Relaxed structures: Sn3Ge2Si7

In Sn3Ge2Si7, every Si atom was replaced by C or Pb. Each began in the structure of Sn3Ge2Si7, and the atoms and the lattice relaxed within its symmetry.

Sn3Ge2Pb7 (Cm), unstable to distortion according to a learned potential, relaxed in PBEsol:
{"group": "Cm", "cell": {"a": 15.683, "b": 4.645, "c": 13.319, "beta": 115.8}, "sites": [["Ge", "2a", 0.1634, 0, 0.4565], ["Ge", "2a", 0.3288, 0.5, 0.7878], ["Pb", "2a", 0.0017, 0.5, 0.6238], ["Pb", "2a", 0.1675, 0, 0.9585], ["Pb", "2a", 0.1733, 0.5, 0.5787], ["Pb", "2a", 0.3219, 0, 0.42], ["Pb", "2a", 0.3358, 0, 0.9079], ["Pb", "2a", 0.3383, 0.5, 0.2911], ["Pb", "2a", 0.4876, 0.5, 0.7531], ["Sn", "2a", 0.0046, 0.5, 0.1287], ["Sn", "2a", 0.0102, 0, 0.2576], ["Sn", "2a", 0.1667, 0.5, 0.0863]]}

Sn3Ge2Pb7 (Cm), unstable to distortion according to a learned potential, relaxed in HSE06:
{"group": "Cm", "cell": {"a": 15.689, "b": 4.668, "c": 13.364, "beta": 115.72}, "sites": [["Ge", "2a", 0.164, 0, 0.4568], ["Ge", "2a", 0.3295, 0.5, 0.7879], ["Pb", "2a", 0.0006, 0.5, 0.6236], ["Pb", "2a", 0.1671, 0, 0.9587], ["Pb", "2a", 0.1729, 0.5, 0.5792], ["Pb", "2a", 0.3225, 0, 0.4191], ["Pb", "2a", 0.3355, 0, 0.9082], ["Pb", "2a", 0.3374, 0.5, 0.2907], ["Pb", "2a", 0.4888, 0.5, 0.753], ["Sn", "2a", 0.0047, 0.5, 0.1291], ["Sn", "2a", 0.01, 0, 0.2577], ["Sn", "2a", 0.167, 0.5, 0.0859]]}
